Relaxed structures: Na3LiS4

Biaxial strain was applied to Na3LiS4 in the (0001) plane. Positive strain is tensile. The atoms and the rest of the lattice relaxed, so that the only stress is the imposed one.

Na3LiS4 (P-3m1), unstable to distortion according to a learned potential, relaxed in LDA (Quantum ESPRESSO):
{"group": "P-3m1", "cell": {"a": 4.294, "c": 9.605}, "sites": [["Li", "1a", 0, 0, 0], ["Na", "1b", 0, 0, 0.5], ["Na", "2d", "1/3", "2/3", 0.2406], ["S", "2d", "1/3", "2/3", 0.647], ["S", "2d", "1/3", "2/3", 0.8729]]}

Na3LiS4 (P-3m1), -2.4% biaxial strain in the (0001) plane, relaxed in LDA (Quantum ESPRESSO):
{"group": "P-3m1", "cell": {"a": 4.191, "c": 9.689}, "sites": [["Li", "1a", 0, 0, 0], ["Na", "1b", 0, 0, 0.5], ["Na", "2d", "1/3", "2/3", 0.2398], ["S", "2d", "1/3", "2/3", 0.649], ["S", "2d", "1/3", "2/3", 0.8735]]}

Na3LiS4 (P-3m1), -1.2% biaxial strain in the (0001) plane, relaxed in LDA (Quantum ESPRESSO):
{"group": "P-3m1", "cell": {"a": 4.242, "c": 9.647}, "sites": [["Li", "1a", 0, 0, 0], ["Na", "1b", 0, 0, 0.5], ["Na", "2d", "1/3", "2/3", 0.2402], ["S", "2d", "1/3", "2/3", 0.648], ["S", "2d", "1/3", "2/3", 0.8732]]}

Na3LiS4 (P-3m1), +1.2% biaxial strain in the (0001) plane, relaxed in LDA (Quantum ESPRESSO):
{"group": "P-3m1", "cell": {"a": 4.345, "c": 9.566}, "sites": [["Li", "1a", 0, 0, 0], ["Na", "1b", 0, 0, 0.5], ["Na", "2d", "1/3", "2/3", 0.241], ["S", "2d", "1/3", "2/3", 0.646], ["S", "2d", "1/3", "2/3", 0.8726]]}

Na3LiS4 (P-3m1), +2.4% biaxial strain in the (0001) plane, relaxed in LDA (Quantum ESPRESSO):
{"group": "P-3m1", "cell": {"a": 4.397, "c": 9.527}, "sites": [["Li", "1a", 0, 0, 0], ["Na", "1b", 0, 0, 0.5], ["Na", "2d", "1/3", "2/3", 0.2413], ["S", "2d", "1/3", "2/3", 0.6451], ["S", "2d", "1/3", "2/3", 0.8724]]}

Na3LiS4 (P-3m1), +2.4% biaxial strain in the (0001) plane, other dimensions held, relaxed in LDA (Quantum ESPRESSO):
{"group": "P-3m1", "cell": {"a": 4.397, "c": 9.605}, "sites": [["Li", "1a", 0, 0, 0], ["Na", "1b", 0, 0, 0.5], ["Na", "2d", "1/3", "2/3", 0.241], ["S", "2d", "1/3", "2/3", 0.6463], ["S", "2d", "1/3", "2/3", 0.8719]]}
